Relaxed structures: Cu3AsS4

Biaxial strain was applied to Cu3AsS4 in the (100) plane. Positive strain is tensile. The atoms and the rest of the lattice relaxed, so that the only stress is the imposed one.

Cu3AsS4 (Pmn21), relaxed in HSE12s:
{"group": "Pmn2_1", "cell": {"a": 7.453, "b": 6.473, "c": 6.176}, "sites": [["As", "2a", 0, 0.1729, 0.5007], ["Cu", "2a", 0, 0.8481, 0.0004], ["Cu", "4b", 0.2476, 0.6743, 0.4931], ["S", "2a", 0, 0.1789, 0.1462], ["S", "2a", 0, 0.8564, 0.6228], ["S", "4b", 0.2404, 0.3334, 0.6183]]}

Cu3AsS4 (Pmn21), -0.5% biaxial strain in the (100) plane, relaxed in r2SCAN:
{"group": "Pmn2_1", "cell": {"a": 7.404, "b": 6.375, "c": 6.096}, "sites": [["As", "2a", 0, 0.1701, 0.5005], ["Cu", "2a", 0, 0.84, 0.9987], ["Cu", "4b", 0.2495, 0.6722, 0.4942], ["S", "2a", 0, 0.1741, 0.1329], ["S", "2a", 0, 0.8409, 0.6258], ["S", "4b", 0.2489, 0.3367, 0.6234]]}

Cu3AsS4 (Pmn21), -0.5% biaxial strain in the (100) plane, relaxed in PBEsol:
{"group": "Pmn2_1", "cell": {"a": 7.36, "b": 6.324, "c": 6.05}, "sites": [["As", "2a", 0, 0.1698, 0.5007], ["Cu", "2a", 0, 0.8393, 0.9989], ["Cu", "4b", 0.2494, 0.6725, 0.4945], ["S", "2a", 0, 0.1733, 0.1277], ["S", "2a", 0, 0.8357, 0.6273], ["S", "4b", 0.2476, 0.6614, 0.1246]]}

Cu3AsS4 (Pmn21), -0.5% biaxial strain in the (100) plane, relaxed in HSE12s:
{"group": "Pmn2_1", "cell": {"a": 7.485, "b": 6.44, "c": 6.145}, "sites": [["As", "2a", 0, 0.1728, 0.5009], ["Cu", "2a", 0, 0.8475, 0.0005], ["Cu", "4b", 0.2478, 0.6748, 0.4938], ["S", "2a", 0, 0.1797, 0.1451], ["S", "2a", 0, 0.8545, 0.6222], ["S", "4b", 0.24, 0.3328, 0.6183]]}

Cu3AsS4 (Pmn21), +0.5% biaxial strain in the (100) plane, relaxed in r2SCAN:
{"group": "Pmn2_1", "cell": {"a": 7.345, "b": 6.439, "c": 6.157}, "sites": [["As", "2a", 0, 0.17, 0.5001], ["Cu", "2a", 0, 0.8408, 0.9981], ["Cu", "4b", 0.2494, 0.6709, 0.4931], ["S", "2a", 0, 0.1723, 0.1342], ["S", "2a", 0, 0.8437, 0.6269], ["S", "4b", 0.2492, 0.3381, 0.6238]]}

Cu3AsS4 (Pmn21), +0.5% biaxial strain in the (100) plane, relaxed in PBEsol:
{"group": "Pmn2_1", "cell": {"a": 7.295, "b": 6.388, "c": 6.111}, "sites": [["As", "2a", 0, 0.1694, 0.5002], ["Cu", "2a", 0, 0.8401, 0.9984], ["Cu", "4b", 0.2493, 0.6712, 0.4933], ["S", "2a", 0, 0.1714, 0.1288], ["S", "2a", 0, 0.8383, 0.6287], ["S", "4b", 0.2474, 0.6599, 0.1252]]}

Cu3AsS4 (Pmn21), +0.5% biaxial strain in the (100) plane, relaxed in HSE12s:
{"group": "Pmn2_1", "cell": {"a": 7.423, "b": 6.505, "c": 6.207}, "sites": [["As", "2a", 0, 0.1731, 0.5006], ["Cu", "2a", 0, 0.8486, 0.0003], ["Cu", "4b", 0.2475, 0.6738, 0.4925], ["S", "2a", 0, 0.1781, 0.1473], ["S", "2a", 0, 0.8581, 0.6232], ["S", "4b", 0.2408, 0.334, 0.6183]]}

Cu3AsS4 (Pmn21), +1% biaxial strain in the (100) plane, relaxed in r2SCAN:
{"group": "Pmn2_1", "cell": {"a": 7.316, "b": 6.471, "c": 6.188}, "sites": [["As", "2a", 0, 0.17, 0.4999], ["Cu", "2a", 0, 0.8413, 0.9978], ["Cu", "4b", 0.2493, 0.6703, 0.4926], ["S", "2a", 0, 0.1715, 0.1348], ["S", "2a", 0, 0.845, 0.6275], ["S", "4b", 0.2494, 0.3387, 0.6239]]}

Cu3AsS4 (Pmn21), +1% biaxial strain in the (100) plane, relaxed in PBEsol:
{"group": "Pmn2_1", "cell": {"a": 7.264, "b": 6.42, "c": 6.142}, "sites": [["As", "2a", 0, 0.1692, 0.4999], ["Cu", "2a", 0, 0.8406, 0.9982], ["Cu", "4b", 0.2492, 0.6705, 0.4928], ["S", "2a", 0, 0.1706, 0.1293], ["S", "2a", 0, 0.8395, 0.6293], ["S", "4b", 0.2473, 0.6592, 0.1254]]}

Cu3AsS4 (Pmn21), +1% biaxial strain in the (100) plane, relaxed in HSE12s:
{"group": "Pmn2_1", "cell": {"a": 7.394, "b": 6.537, "c": 6.238}, "sites": [["As", "2a", 0, 0.1733, 0.5005], ["Cu", "2a", 0, 0.8491, 0.0001], ["Cu", "4b", 0.2474, 0.6733, 0.4919], ["S", "2a", 0, 0.1774, 0.1485], ["S", "2a", 0, 0.8599, 0.6236], ["S", "4b", 0.2411, 0.3345, 0.6182]]}

Cu3AsS4 (Pmn21), +1% biaxial strain in the (100) plane, other dimensions held, relaxed in r2SCAN:
{"group": "Pmn2_1", "cell": {"a": 7.374, "b": 6.471, "c": 6.188}, "sites": [["As", "2a", 0, 0.1699, 0.4999], ["Cu", "2a", 0, 0.8407, 0.998], ["Cu", "4b", 0.2496, 0.6706, 0.4933], ["S", "2a", 0, 0.1722, 0.1344], ["S", "2a", 0, 0.8441, 0.6267], ["S", "4b", 0.2489, 0.3379, 0.6237]]}

Cu3AsS4 (Pmn21), +1% biaxial strain in the (100) plane, other dimensions held, relaxed in PBEsol:
{"group": "Pmn2_1", "cell": {"a": 7.327, "b": 6.42, "c": 6.142}, "sites": [["As", "2a", 0, 0.1693, 0.5], ["Cu", "2a", 0, 0.8398, 0.9983], ["Cu", "4b", 0.2495, 0.671, 0.4936], ["S", "2a", 0, 0.1711, 0.1286], ["S", "2a", 0, 0.8385, 0.6284], ["S", "4b", 0.2476, 0.6601, 0.1252]]}

Cu3AsS4 (Pmn21), +1% biaxial strain in the (100) plane, other dimensions held, relaxed in HSE12s:
{"group": "Pmn2_1", "cell": {"a": 7.453, "b": 6.537, "c": 6.238}, "sites": [["As", "2a", 0, 0.1732, 0.5006], ["Cu", "2a", 0, 0.8493, 0], ["Cu", "4b", 0.2477, 0.6737, 0.4927], ["S", "2a", 0, 0.1782, 0.1482], ["S", "2a", 0, 0.8591, 0.6227], ["S", "4b", 0.2401, 0.3335, 0.6181]]}
